Relaxed structures from a DFT study of H on Se's site in ZnSe (F-43m)

They can include metastable forms and reference structures, such as a clean host or a free molecule. Learned potentials proposed many of the starting structures, and made any amorphous part.

A periodic cell (HSe26Zn27, charge +1), relaxed in r2SCAN:
54
Lattice="-8.4998 0 8.4998 0 8.4998 8.4998 -8.4998 8.4998 0" pbc="T T T"
Zn -2.849 2.855 0.025
Zn -2.803 0.064 2.854
Zn -5.646 2.815 2.851
Zn -2.784 5.622 2.86
Zn -5.322 8.152 3.181
Se -9.796 9.991 4.144
Se -4.231 4.222 4.265
Se -7.096 7.033 4.295
Zn -8.469 2.86 5.646
Zn -8.502 14.115 5.638
Zn -5.644 0.066 5.696
Zn -5.636 5.619 5.715
Zn -11.33 5.71 5.668
Zn -2.818 8.488 5.678
Zn -8.505 8.564 5.652
Zn -11.328 11.3 5.681
Zn -5.678 11.35 5.699
Se -7.106 4.253 7.118
Se -4.236 7.073 7.096
Se -9.933 7.154 7.065
Se -7.065 9.909 7.092
Se -9.908 12.718 7.089
Se -12.861 9.993 7.209
Zn -0.333 8.141 8.165
Zn -8.523 5.737 8.469
Zn -5.66 8.496 8.513
Zn -11.351 8.566 8.491
Zn -8.496 11.311 8.503
Zn -11.361 14.114 8.495
Zn -5.672 14.117 8.53
Zn -5.901 2.872 8.742
Se -9.884 4.257 9.887
Se -12.706 7.036 9.903
Se -7.077 7.085 9.921
Se -9.909 9.91 9.933
Se -4.238 9.912 9.916
H -15.59 10.775 9.899
Se -7.071 12.704 9.928
Se -12.774 12.746 9.955
Se -9.939 15.53 9.953
Zn -8.286 2.886 11.123
Zn -8.485 8.498 11.335
Zn -11.303 11.354 11.317
Zn -8.469 14.116 11.325
Zn -5.632 5.731 11.365
Se -15.538 12.747 12.729
Se -9.9 7.072 12.761
Se -12.718 9.947 12.78
Se -7.082 9.913 12.757
Se -9.92 12.762 12.765
Se -12.723 15.652 12.775
Se -9.921 9.951 15.574
Se -12.731 12.761 15.579
Se -15.544 15.53 15.559

A periodic cell (HSe26Zn27, charge -1), relaxed in r2SCAN:
54
Lattice="-8.4998 0 8.4998 0 8.4998 8.4998 -8.4998 8.4998 0" pbc="T T T"
Zn -8.258 8.359 0.238
Zn -5.849 8.324 2.648
Zn -5.659 2.856 2.838
Zn -11.267 8.603 2.889
Se -9.779 10.087 4.104
Se -4.236 4.257 4.263
Se -7.132 7.052 4.286
Zn -8.559 8.601 5.591
Zn -8.506 2.833 5.748
Zn -11.338 5.691 5.659
Zn -5.653 5.687 5.677
Zn -14.114 8.6 5.733
Zn -11.331 11.277 5.668
Se -9.96 7.184 7.039
Se -7.101 4.319 7.09
Se -4.24 7.122 7.085
Se -7.084 9.941 7.058
Se -9.922 12.761 7.075
Se -12.895 10.085 7.222
Zn -8.556 5.761 8.445
Zn -11.406 8.601 8.442
Zn -11.251 2.83 8.492
Zn -2.832 5.69 8.499
Zn -5.67 8.548 8.502
Zn -8.502 11.354 8.493
Zn -6.211 2.972 9.009
Se -9.904 4.311 9.897
Se -12.71 7.05 9.866
Se -7.085 7.119 9.911
Se -9.937 9.942 9.913
Se -4.226 9.944 9.916
Se -12.77 12.806 9.921
Se -7.082 12.761 9.917
H -15.547 8.663 9.95
Se -9.931 15.57 9.972
Zn -7.962 2.977 10.759
Zn -11.318 5.681 11.345
Zn -8.493 8.547 11.327
Zn -11.415 11.334 11.327
Zn -5.623 5.754 11.373
Zn -8.539 14.126 11.377
Se -12.861 9.823 12.633
Se -15.572 12.803 12.721
Se -9.913 7.121 12.755
Se -7.081 9.945 12.771
Se -9.954 12.69 12.782
Se -12.717 15.681 12.783
Zn -14.167 11.333 14.08
Zn -8.498 5.685 14.158
Zn -11.324 8.566 14.171
Se -12.713 12.689 15.542
Se -15.527 15.563 15.566
Se -9.787 9.82 15.709
Zn -14.119 14.122 16.959

A periodic cell (HSe26Zn27, charge -3), relaxed in r2SCAN:
54
Lattice="-8.4998 0 8.4998 0 8.4998 8.4998 -8.4998 8.4998 0" pbc="T T T"
H -7.042 8.349 1.387
Zn -5.657 2.887 2.824
Zn -8.544 5.768 2.824
Zn -11.23 8.546 2.828
Zn -6.234 8.926 2.756
Se -4.216 4.274 4.244
Se -9.822 9.998 4.194
Se -7.125 7.079 4.315
Zn -8.535 2.889 5.668
Zn -11.323 5.693 5.666
Zn -5.662 5.703 5.665
Zn -14.096 8.534 5.676
Zn -8.552 8.525 5.66
Zn -11.341 11.277 5.673
Se -7.106 4.301 7.053
Se -9.95 7.122 7.117
Se -4.236 7.114 7.084
Se -7.084 9.956 7.082
Se -9.94 12.773 7.085
Se -12.844 9.993 7.157
Zn -11.179 2.869 8.524
Zn -8.531 5.667 8.5
Zn -14.095 5.764 8.51
Zn -11.428 8.536 8.499
Zn -5.655 8.547 8.495
Zn -8.504 11.385 8.505
Zn -16.502 8.837 8.562
Zn -11.376 14.18 8.591
Zn -6.677 2.455 8.768
Se -12.881 12.705 9.839
Se -9.883 15.661 9.843
Se -7.075 7.12 9.919
Se -9.939 9.956 9.916
Se -4.215 9.956 9.914
Se -7.077 12.808 9.913
Se -9.756 4.185 10.003
Se -12.762 7.15 9.986
Zn -16.15 11.004 11.138
Zn -11.282 5.673 11.227
Zn -8.505 8.549 11.331
Zn -11.465 11.384 11.304
Zn -14.11 14.177 11.33
Se -9.922 7.109 12.738
Se -12.815 9.89 12.725
Se -7.067 9.95 12.748
Se -9.956 12.762 12.701
Se -12.691 15.629 12.718
Se -15.535 12.823 12.795
Zn -11.34 8.595 14.148
Zn -8.506 5.705 14.164
Zn -14.111 11.39 14.162
Se -15.522 15.563 15.51
Se -9.854 9.875 15.58
Se -12.682 12.755 15.632

A periodic cell (HSe26Zn27, charge -2, atomic moments summing to 0.5 μB), relaxed in r2SCAN:
54
Lattice="-8.4998 0 8.4998 0 8.4998 8.4998 -8.4998 8.4998 0" pbc="T T T"
Zn -5.663 2.859 2.836
Zn -8.532 5.679 2.863
Zn -11.261 8.554 2.857
Se -9.791 10.025 4.123
Se -4.235 4.255 4.262
Se -7.093 7.069 4.262
Zn -8.53 8.553 5.592
Zn -8.501 2.849 5.738
Zn -11.333 5.687 5.666
Zn -5.673 5.687 5.678
Zn -14.141 8.551 5.736
Zn -11.334 11.269 5.667
Se -7.082 4.288 7.103
Se -4.235 7.116 7.07
Se -9.945 7.156 7.059
Se -7.084 9.936 7.065
Se -9.926 12.755 7.071
Se -12.881 10.026 7.215
Zn -11.253 2.848 8.498
Zn -14.129 5.677 8.467
Zn -8.54 5.715 8.461
Zn -2.842 5.692 8.508
Zn -5.661 8.533 8.492
Zn -11.408 8.552 8.475
Zn -8.502 11.358 8.494
Zn -16.755 8.6 8.727
Zn -6.218 2.833 9.025
Se -9.881 4.276 9.923
Se -12.739 7.071 9.914
Se -7.081 7.112 9.916
H -15.571 8.669 9.928
Se -9.931 9.936 9.913
Se -4.233 9.937 9.918
Se -12.771 12.783 9.909
Se -7.081 12.768 9.916
Se -9.915 15.582 9.923
Zn -16.423 11.334 10.765
Zn -14.392 8.573 11.12
Zn -11.312 5.683 11.323
Zn -8.505 8.532 11.336
Zn -11.405 11.351 11.333
Zn -14.126 14.214 11.368
Se -12.834 9.862 12.663
Se -15.582 12.783 12.723
Se -9.925 7.115 12.762
Se -7.079 9.935 12.766
Se -9.935 12.717 12.77
Se -12.72 15.655 12.775
Zn -14.163 11.351 14.092
Zn -8.488 5.686 14.151
Zn -11.331 8.625 14.164
Se -12.724 12.714 15.565
Se -15.57 15.572 15.577
Se -9.823 9.859 15.67

A periodic cell (HSe26Zn27, atomic moments summing to 0.5 μB), relaxed in r2SCAN:
54
Lattice="-8.4998 0 8.4998 0 8.4998 8.4998 -8.4998 8.4998 0" pbc="T T T"
Zn -2.809 2.848 0.041
Zn -5.615 5.649 0.062
Zn -5.649 2.827 2.849
Zn -2.811 5.648 2.839
Zn -8.445 5.641 2.885
Zn -11.284 8.564 2.864
Se -9.778 9.981 4.16
Se -4.228 4.221 4.266
Se -7.057 7.053 4.285
Zn -8.482 8.512 5.638
Zn -8.493 14.112 5.625
Zn -8.464 2.85 5.678
Zn -5.651 5.647 5.684
Zn -11.309 5.695 5.698
Zn -14.138 8.564 5.712
Zn -11.324 11.288 5.671
Se -7.089 4.257 7.119
Se -9.924 7.146 7.092
Se -4.234 7.072 7.099
Se -7.061 9.916 7.08
Se -9.904 12.717 7.087
Se -12.842 9.982 7.218
Zn -0.247 8.17 8.247
Zn -8.518 5.711 8.489
Zn -11.376 8.517 8.532
Zn -5.663 8.504 8.505
Zn -8.486 11.315 8.511
Zn -11.361 14.117 8.5
Zn -5.884 2.879 8.741
H -15.625 10.896 9.829
Se -9.862 4.239 9.923
Se -7.064 7.078 9.933
Se -9.918 9.919 9.939
Se -4.229 9.907 9.923
Se -7.069 12.725 9.932
Se -12.735 7.07 9.961
Se -12.758 12.74 9.968
Se -9.926 15.522 9.962
Zn -16.713 11.335 11.1
Zn -14.329 8.59 11.214
Zn -8.492 8.504 11.332
Zn -11.333 11.323 11.381
Zn -14.118 14.226 11.381
Se -12.763 9.88 12.738
Se -15.525 12.727 12.734
Se -9.896 7.07 12.759
Se -7.077 9.909 12.767
Se -9.909 12.745 12.78
Se -12.704 15.646 12.795
Zn -11.346 8.501 14.147
Zn -14.114 11.325 14.174
Se -9.893 9.913 15.6
Se -12.717 12.745 15.605
Se -15.535 15.52 15.568

A periodic cell (HSe26Zn27, charge +1), relaxed in r2SCAN:
54
Lattice="-8.4998 0 8.4998 0 8.4998 8.4998 -8.4998 8.4998 0" pbc="T T T"
Zn -2.833 5.656 2.841
Zn -5.675 2.831 2.867
Zn -0.156 3.029 2.988
Zn -5.403 8.235 3.113
Se -4.246 4.238 4.266
Se -7.098 7.048 4.29
Se -9.909 9.909 4.255
Zn -5.651 0.055 5.686
Zn -8.463 2.877 5.674
Zn -5.659 5.611 5.735
Zn -11.336 5.691 5.674
Zn -0.009 5.658 5.667
Zn -8.496 8.512 5.701
Zn -2.843 8.503 5.673
Zn -11.379 11.315 5.723
Zn -5.693 11.329 5.717
Se -9.928 7.097 7.096
Se -4.25 7.078 7.097
Se -7.091 9.908 7.112
Se -9.922 12.741 7.092
Se -7.064 4.206 7.154
Se -12.828 9.952 7.176
Zn -0.289 8.235 8.236
Zn -8.476 5.694 8.475
Zn -11.335 8.55 8.489
Zn -5.679 8.489 8.518
Zn -8.525 11.329 8.513
Zn -2.885 11.328 8.52
Zn -11.38 14.121 8.515
Zn -5.7 14.127 8.531
Zn -14.391 11.183 8.756
H -15.361 10.374 9.742
Se -9.922 4.25 9.882
Se -12.748 7.066 9.895
Se -7.094 7.083 9.936
Se -9.925 9.912 9.94
Se -4.272 9.911 9.932
Se -12.799 12.715 9.921
Se -7.093 12.719 9.935
Se -9.938 15.554 9.953
Zn -5.638 5.702 11.325
Zn -8.506 8.508 11.347
Zn -2.865 8.522 11.34
Zn -11.325 11.377 11.315
Zn -8.489 14.133 11.342
Se -9.926 7.074 12.761
Se -7.095 9.912 12.77
Se -12.747 9.954 12.769
Se -15.551 12.752 12.759
Se -9.921 12.755 12.774
Se -12.754 15.604 12.775
Se -9.934 9.956 15.579
Se -12.758 12.758 15.592
Se -15.565 15.568 15.589

A periodic cell (HSe26Zn27, charge -1), relaxed in r2SCAN:
54
Lattice="-8.4998 0 8.4998 0 8.4998 8.4998 -8.4998 8.4998 0" pbc="T T T"
Zn -2.872 5.676 2.834
Zn -8.494 5.795 2.778
Zn -0.267 3.049 3.014
Se -7.015 7.185 4.185
Se -4.278 4.248 4.266
Se -9.982 9.917 4.283
Zn -8.463 8.518 5.644
Zn -8.494 2.936 5.674
Zn -5.74 5.666 5.705
Zn -2.789 8.45 5.713
Zn -8.488 14.139 5.668
Zn -2.964 2.822 5.779
Se -9.898 7.094 7.051
Se -4.252 7.065 7.098
Se -7.083 9.936 7.089
Se -9.944 12.742 7.089
Se -7.024 4.171 7.155
Se -12.888 9.886 7.18
Zn -8.438 5.662 8.413
Zn -8.305 0.41 8.493
Zn -11.348 8.511 8.46
Zn -5.672 8.498 8.495
Zn -8.527 11.348 8.513
Zn -11.351 14.169 8.587
Zn -14.916 10.349 8.872
Se -12.827 12.663 9.83
Se -9.835 15.719 9.819
Se -9.954 4.277 9.857
Se -12.753 7.082 9.906
Se -7.099 7.085 9.913
Se -9.942 9.916 9.915
Se -4.271 9.941 9.903
Se -7.092 12.777 9.903
H -14.405 9.965 10.509
Zn -5.602 5.638 11.233
Zn -8.51 8.525 11.33
Zn -2.826 8.493 11.26
Zn -11.365 11.434 11.301
Zn -5.703 11.352 11.336
Zn -13.989 8.651 11.351
Se -9.904 7.043 12.737
Se -15.552 12.71 12.711
Se -9.876 12.825 12.692
Se -12.751 15.587 12.693
Se -7.099 9.923 12.754
Se -12.597 9.953 12.862
Zn -11.317 14.201 14.113
Zn -14.128 11.318 14.172
Zn -14.166 16.977 14.153
Se -9.957 9.969 15.515
Se -15.628 15.586 15.549
Se -12.758 12.806 15.562
Zn -11.373 11.334 16.94
Zn -14.206 14.218 16.962

A periodic cell (HSe26Zn27, charge -1), relaxed in r2SCAN:
54
Lattice="-8.4998 0 8.4998 0 8.4998 8.4998 -8.4998 8.4998 0" pbc="T T T"
Zn -8.505 5.772 2.744
Zn -2.891 5.657 2.79
Zn -0.278 3.032 3
Se -4.286 4.223 4.229
Se -7.03 7.15 4.161
Se -9.989 9.889 4.252
Zn -8.514 2.904 5.636
Zn -8.474 8.486 5.616
Zn -8.507 14.12 5.631
Zn -2.968 2.801 5.742
Zn -5.75 5.635 5.668
Zn -2.832 8.428 5.658
Se -9.913 7.068 7.029
Se -7.041 4.139 7.122
Se -4.269 7.036 7.061
Se -12.893 9.866 7.14
Se -7.098 9.908 7.057
Se -9.956 12.723 7.057
Zn -8.311 0.39 8.413
Zn -8.454 5.63 8.39
Zn -11.36 8.493 8.435
Zn -5.683 8.471 8.459
Zn -8.538 11.327 8.479
Zn -11.363 14.149 8.559
Zn -14.954 10.383 8.747
Se -9.968 4.241 9.828
Se -12.843 12.637 9.794
Se -9.838 15.697 9.779
Se -12.775 7.073 9.877
Se -7.111 7.059 9.879
Se -9.95 9.896 9.884
Se -4.284 9.912 9.873
Se -7.104 12.752 9.869
H -14.551 9.911 10.453
Zn -5.614 5.614 11.198
Zn -2.832 8.464 11.224
Zn -8.524 8.498 11.295
Zn -14.048 8.649 11.299
Zn -5.715 11.328 11.303
Zn -11.38 11.411 11.267
Se -9.927 7.022 12.7
Se -7.111 9.896 12.72
Se -15.563 12.695 12.683
Se -9.889 12.799 12.655
Se -12.757 15.558 12.658
Se -12.638 9.93 12.805
Zn -5.669 8.452 14.115
Zn -14.147 11.295 14.141
Zn -11.326 14.171 14.082
Se -9.991 9.942 15.46
Se -12.774 12.782 15.528
Se -15.634 15.557 15.508
Zn -11.387 11.303 16.904
Zn -14.214 14.198 16.935

A periodic cell (HSe63Zn64, charge +1), relaxed in r2SCAN:
128
Lattice="-11.333 0 11.333 0 11.333 11.333 -11.333 11.333 0" pbc="T T T"
Zn -2.858 2.853 0.019
Zn -2.82 0.055 2.842
Zn -5.627 8.449 2.842
Zn -8.171 10.996 3.161
Se -12.607 12.808 4.103
Se -4.234 4.233 4.24
Se -7.074 7.059 4.258
Se -9.941 9.876 4.272
Zn -0.006 5.649 5.643
Zn -11.345 11.39 5.65
Zn -14.112 14.145 5.61
Zn -5.661 0.019 5.671
Zn -8.498 2.834 5.662
Zn -5.655 5.632 5.677
Zn -8.489 8.448 5.706
Zn -14.166 8.524 5.664
Zn -2.834 8.479 5.668
Zn -5.642 11.317 5.69
Zn -8.523 14.186 5.688
Se -7.092 4.233 7.099
Se -9.926 7.064 7.104
Se -4.248 7.062 7.084
Se -7.081 9.904 7.084
Se -12.746 9.953 7.059
Se -9.911 12.747 7.085
Se -15.584 12.776 7.082
Se -12.74 15.564 7.066
Zn -8.488 0.057 8.513
Zn -11.311 2.857 8.473
Zn -14.171 5.687 8.494
Zn -8.495 5.652 8.519
Zn -17.001 8.525 8.499
Zn -11.334 8.536 8.484
Zn -5.664 8.479 8.498
Zn -8.496 11.33 8.504
Zn -2.855 11.317 8.476
Zn -14.173 11.353 8.492
Zn -11.334 14.166 8.502
Zn -5.669 14.166 8.5
Zn -14.177 16.962 8.489
Zn -8.498 16.994 8.498
Zn -11.341 19.778 8.459
Zn -17.058 14.144 8.556
Se -9.947 4.254 9.942
Se -12.772 7.132 9.893
Se -7.088 7.078 9.92
Se -9.915 9.922 9.916
Se -4.249 9.903 9.916
Se -15.607 9.954 9.92
Se -12.749 12.749 9.916
Se -7.078 12.746 9.911
Se -15.6 15.564 9.925
Se -9.909 15.573 9.912
Se -12.757 18.39 9.908
Se -18.565 12.809 10.061
Zn -0.327 10.996 11.004
Zn -5.691 5.648 11.326
Zn -11.364 5.725 11.3
Zn -14.182 8.537 11.331
Zn -8.502 8.506 11.334
Zn -11.333 11.339 11.332
Zn -5.672 11.329 11.328
Zn -17.018 11.392 11.318
Zn -14.164 14.166 11.331
Zn -8.499 14.159 11.333
Zn -11.344 16.968 11.321
Zn -5.666 16.995 11.33
Zn -14.206 19.778 11.324
Zn -8.513 19.773 11.346
Zn -8.748 2.877 11.573
Se -12.724 4.253 12.718
Se -15.562 7.065 12.739
Se -9.918 7.087 12.747
Se -18.394 9.876 12.724
Se -7.084 9.921 12.747
Se -9.916 12.748 12.749
Se -4.253 12.748 12.743
H -21.258 13.6 12.748
Se -7.078 15.575 12.743
Se -9.916 18.372 12.749
Se -12.75 9.922 12.751
Se -15.581 12.748 12.753
Se -18.448 15.583 12.776
Se -12.754 15.574 12.755
Se -15.607 18.394 12.758
Se -12.771 21.208 12.774
Zn -11.101 2.879 13.928
Zn -16.978 14.188 14.141
Zn -14.147 5.652 14.169
Zn -8.475 5.723 14.19
Zn -11.331 8.506 14.162
Zn -5.655 8.533 14.165
Zn -14.162 11.331 14.168
Zn -8.5 11.339 14.165
Zn -11.333 14.159 14.165
Zn -5.669 14.167 14.166
Zn -14.167 16.994 14.167
Zn -8.488 16.969 14.177
Zn -11.319 19.772 14.152
Se -12.745 7.078 15.577
Se -15.581 9.903 15.583
Se -9.919 9.922 15.582
Se -12.754 12.747 15.586
Se -7.083 12.75 15.582
Se -18.395 12.774 15.603
Se -21.222 15.584 15.553
Se -15.588 15.584 15.589
Se -9.922 15.575 15.586
Se -12.756 18.416 15.587
Se -18.398 18.46 15.601
Se -15.561 21.285 15.576
Zn -8.5 8.534 17.01
Zn -11.337 11.33 16.993
Zn -14.165 14.167 16.995
Zn -16.997 17.019 17.001
Zn -11.335 16.996 16.998
Se -12.749 9.902 18.415
Se -15.582 12.749 18.416
Se -9.922 12.748 18.412
Se -18.409 15.584 18.41
Se -12.759 15.586 18.418
Se -21.24 18.395 18.392
Se -15.584 18.44 18.414
Se -18.422 21.285 18.437
Se -12.768 12.775 21.228
Se -15.579 15.585 21.239
Se -18.411 18.416 21.242
Se -21.224 21.207 21.225

A periodic cell (HSe63Zn64, charge -1), relaxed in r2SCAN:
128
Lattice="-11.333 0 11.333 0 11.333 11.333 -11.333 11.333 0" pbc="T T T"
Zn -11.092 11.174 0.241
Zn -8.709 11.147 2.623
Zn -5.647 2.837 2.827
Zn -5.663 8.491 2.828
Zn -14.095 11.406 2.882
Se -12.57 12.871 4.066
Se -4.232 4.252 4.242
Se -7.08 7.073 4.253
Se -9.962 9.866 4.277
Zn -11.383 11.407 5.589
Zn -14.072 14.129 5.573
Zn -8.506 2.837 5.686
Zn -5.659 5.651 5.674
Zn -14.172 8.515 5.669
Zn -8.504 8.493 5.668
Zn -16.985 11.361 5.683
Se -7.091 4.253 7.101
Se -9.931 7.092 7.085
Se -4.248 7.092 7.084
Se -7.093 9.928 7.07
Se -12.758 9.964 7.051
Se -15.586 12.808 7.083
Se -9.92 12.755 7.054
Se -12.74 15.586 7.065
Zn -14.167 5.666 8.499
Zn -8.509 5.682 8.512
Zn -16.998 8.515 8.495
Zn -11.347 8.547 8.469
Zn -5.66 8.529 8.497
Zn -14.186 11.362 8.48
Zn -8.513 11.351 8.482
Zn -11.328 14.169 8.478
Zn -14.171 16.986 8.494
Zn -11.318 2.828 8.582
Zn -19.787 11.405 8.572
Zn -17.094 14.132 8.594
Se -9.922 4.306 9.922
Se -12.784 7.149 9.882
Se -7.078 7.113 9.913
Se -9.918 9.931 9.911
Se -4.233 9.93 9.93
Se -15.616 9.964 9.909
Se -7.08 12.749 9.911
Se -12.755 12.762 9.91
Se -15.599 15.587 9.925
Se -9.915 15.581 9.911
Se -12.75 18.409 9.916
Se -18.6 12.87 10.097
Zn -14.083 2.827 11.349
Zn -11.38 5.715 11.286
Zn -5.683 5.678 11.345
Zn -14.197 8.546 11.319
Zn -8.51 8.51 11.34
Zn -11.34 11.346 11.325
Zn -17.076 11.406 11.286
Zn -5.653 11.351 11.345
Zn -14.186 14.169 11.338
Zn -8.496 14.169 11.327
Zn -11.33 17 11.336
Zn -14.16 19.833 11.342
Zn -9.056 2.93 11.862
Se -12.739 4.302 12.744
Se -15.58 7.089 12.736
Se -9.918 7.09 12.747
Se -18.388 9.865 12.704
Se -12.754 9.931 12.747
Se -7.081 9.932 12.749
Se -15.61 12.756 12.746
Se -9.917 12.756 12.748
Se -18.437 15.63 12.747
Se -7.079 15.58 12.748
H -21.23 11.471 12.77
Se -4.223 12.756 12.752
Se -12.755 15.581 12.751
Se -15.584 18.426 12.762
Se -9.915 18.415 12.751
Se -12.765 21.21 12.797
Zn -10.777 2.941 13.587
Zn -17.088 14.162 14.14
Zn -14.151 5.678 14.157
Zn -11.325 8.509 14.155
Zn -5.643 8.545 14.175
Zn -8.495 11.347 14.171
Zn -14.182 11.35 14.152
Zn -11.339 14.169 14.17
Zn -19.792 17.045 14.205
Zn -14.202 16.973 14.173
Zn -8.502 16.999 14.164
Zn -11.368 19.782 14.202
Se -18.574 12.673 15.423
Se -12.752 7.112 15.586
Se -15.594 9.927 15.572
Se -9.917 9.931 15.584
Se -12.755 12.749 15.586
Se -7.08 12.763 15.587
Se -15.622 15.544 15.58
Se -21.25 15.629 15.559
Se -9.918 15.581 15.588
Se -12.782 18.366 15.613
Se -18.388 18.479 15.611
Se -15.556 21.295 15.588
Zn -17.073 11.364 16.924
Zn -19.858 14.161 16.909
Zn -11.321 5.676 16.98
Zn -14.168 8.527 17.005
Zn -8.491 8.545 17.024
Zn -11.321 11.351 17.013
Zn -14.182 14.163 17.009
Zn -17.004 16.999 16.995
Zn -11.342 16.972 17.033
Se -12.735 9.929 18.432
Se -15.582 12.71 18.416
Se -9.915 12.756 18.443
Se -18.419 15.543 18.376
Se -12.753 15.544 18.448
Se -21.236 18.424 18.414
Se -15.585 18.417 18.414
Se -18.412 21.294 18.445
Zn -16.99 14.162 19.816
Zn -19.825 16.971 19.797
Zn -22.656 19.83 19.837
Zn -14.087 11.368 19.91
Se -15.55 15.543 21.246
Se -18.385 18.364 21.217
Se -21.202 21.209 21.234
Se -12.586 12.674 21.412
Zn -19.796 19.781 22.631
Zn -16.966 16.97 22.657

A periodic cell (HSe63Zn64, atomic moments summing to 0.5 μB), relaxed in r2SCAN:
128
Lattice="-11.333 0 11.333 0 11.333 11.333 -11.333 11.333 0" pbc="T T T"
Zn -2.838 2.849 0.023
Zn -8.457 8.474 0.044
Zn -2.799 0.057 2.847
Zn -5.664 2.837 2.833
Zn -8.491 5.659 2.842
Zn -5.669 8.492 2.832
Zn -11.294 8.466 2.877
Se -12.59 12.806 4.107
Se -4.229 4.232 4.245
Se -7.071 7.06 4.261
Se -9.907 9.886 4.266
Zn -11.319 11.34 5.624
Zn -5.69 11.332 5.642
Zn -14.098 14.132 5.602
Zn -5.658 0.017 5.676
Zn -8.5 2.839 5.667
Zn -5.657 5.639 5.671
Zn -11.335 5.667 5.677
Zn -14.16 8.52 5.672
Zn -8.497 8.483 5.672
Zn -2.836 8.49 5.662
Se -7.086 4.234 7.1
Se -9.922 7.076 7.097
Se -4.247 7.067 7.084
Se -7.08 9.907 7.086
Se -12.749 9.951 7.071
Se -9.908 12.749 7.071
Se -15.58 12.776 7.086
Se -12.738 15.563 7.068
Zn -8.488 0.058 8.532
Zn -11.315 2.851 8.489
Zn -14.167 5.686 8.502
Zn -8.498 5.667 8.502
Zn -16.997 8.521 8.51
Zn -11.333 8.528 8.486
Zn -5.667 8.492 8.495
Zn -14.174 11.347 8.5
Zn -8.5 11.336 8.49
Zn -2.848 11.329 8.48
Zn -11.322 14.158 8.493
Zn -14.174 16.966 8.488
Zn -11.333 19.788 8.467
Zn -17.062 14.135 8.565
Se -9.943 4.278 9.916
Se -12.769 7.128 9.904
Se -7.084 7.08 9.92
Se -9.912 9.923 9.918
Se -4.242 9.908 9.918
Se -15.606 9.954 9.926
Se -7.078 12.749 9.912
Se -12.749 12.755 9.918
Se -15.595 15.565 9.924
Se -9.913 15.579 9.914
Se -12.755 18.394 9.908
Se -18.559 12.81 10.071
Zn -0.237 11.026 11.095
Zn -5.688 5.647 11.332
Zn -16.988 5.666 11.334
Zn -11.363 5.71 11.31
Zn -14.188 8.53 11.336
Zn -8.503 8.503 11.334
Zn -11.335 11.338 11.332
Zn -5.667 11.334 11.328
Zn -14.174 14.159 11.344
Zn -8.496 14.166 11.332
Zn -11.332 16.988 11.334
Zn -14.193 19.791 11.33
Zn -17.052 11.343 11.357
Zn -8.732 2.918 11.56
H -21.322 13.771 12.64
Se -12.73 4.257 12.733
Se -15.57 7.074 12.749
Se -7.082 9.923 12.748
Se -4.247 12.746 12.747
Se -7.078 15.579 12.746
Se -9.914 7.083 12.752
Se -18.424 9.907 12.774
Se -12.75 9.923 12.754
Se -15.596 12.75 12.759
Se -9.916 12.752 12.75
Se -18.426 15.586 12.787
Se -12.753 15.58 12.753
Se -15.601 18.399 12.758
Se -9.914 18.396 12.752
Se -12.766 21.196 12.788
Zn -11.063 2.876 13.92
Zn -20.022 11.407 14.022
Zn -14.154 5.659 14.165
Zn -11.332 8.503 14.162
Zn -5.649 8.535 14.169
Zn -14.177 11.336 14.167
Zn -8.498 11.342 14.166
Zn -17.016 14.146 14.203
Zn -11.335 14.167 14.169
Zn -19.803 17.044 14.193
Zn -14.17 16.991 14.174
Se -18.452 12.71 15.549
Se -12.743 7.076 15.58
Se -15.58 9.906 15.585
Se -9.917 9.923 15.583
Se -12.754 12.75 15.587
Se -7.081 12.752 15.585
Se -21.205 15.576 15.565
Se -15.59 15.581 15.592
Se -9.921 15.58 15.588
Se -12.762 18.406 15.594
Se -18.394 18.461 15.604
Se -15.555 21.285 15.581
Zn -11.33 5.637 16.968
Zn -8.496 8.534 17.015
Zn -11.337 11.335 16.996
Zn -19.794 14.147 16.988
Zn -14.171 14.168 17.003
Zn -16.994 17.013 17.007
Se -12.745 9.906 18.419
Se -15.588 12.741 18.411
Se -9.92 12.749 18.417
Se -18.405 15.581 18.414
Se -12.758 15.58 18.426
Se -21.239 18.393 18.393
Se -15.582 18.436 18.421
Se -18.419 21.285 18.444
Zn -16.994 14.167 19.832
Zn -19.824 16.993 19.833
Se -15.571 15.578 21.246
Se -18.406 18.408 21.244
Se -21.212 21.196 21.23
Se -12.741 12.757 21.256

A periodic cell (HSe26Zn27, charge +1), relaxed in r2SCAN:
54
Lattice="-8.4998 0 8.4998 0 8.4998 8.4998 -8.4998 8.4998 0" pbc="T T T"
Zn -2.852 5.644 2.815
Zn -0.253 3.06 3.04
Zn -5.398 8.195 3.111
Se -4.261 4.223 4.238
Se -7.12 7.028 4.265
Se -9.945 9.873 4.251
Zn -8.484 2.855 5.633
Zn -2.89 2.809 5.696
Zn -5.675 5.603 5.699
Zn -0.026 5.647 5.657
Zn -8.505 8.492 5.689
Zn -2.846 8.473 5.656
Zn -5.704 11.3 5.699
Se -7.075 4.185 7.109
Se -9.938 7.064 7.064
Se -4.263 7.057 7.075
Se -12.821 9.92 7.116
Se -7.102 9.887 7.097
Se -9.935 12.719 7.074
Zn -0.253 8.234 8.234
Zn -8.485 5.66 8.444
Zn -2.899 5.596 8.492
Zn -11.345 8.522 8.452
Zn -5.69 8.46 8.497
Zn -8.536 11.306 8.497
Zn -2.894 11.295 8.485
Zn -5.707 14.1 8.504
Zn -14.406 11.117 8.652
H -15.387 10.194 9.538
Se -9.95 4.24 9.852
Se -12.758 7.046 9.864
Se -7.111 7.055 9.906
Se -9.944 9.89 9.909
Se -4.285 9.89 9.902
Se -12.837 12.664 9.862
Se -7.105 12.702 9.913
Se -9.956 15.543 9.921
Zn -5.659 5.652 11.277
Zn -8.52 8.485 11.314
Zn -2.885 8.495 11.311
Zn -5.684 11.311 11.338
Zn -11.355 11.351 11.275
Zn -8.514 14.118 11.305
Se -9.936 7.054 12.733
Se -7.107 9.891 12.733
Se -9.942 12.728 12.727
Se -12.773 15.558 12.728
Se -12.749 9.931 12.757
Se -15.565 12.739 12.751
Zn -5.657 8.519 14.136
Zn -11.346 14.162 14.137
Se -9.942 9.934 15.544
Se -12.766 12.735 15.56
Se -15.565 15.548 15.559
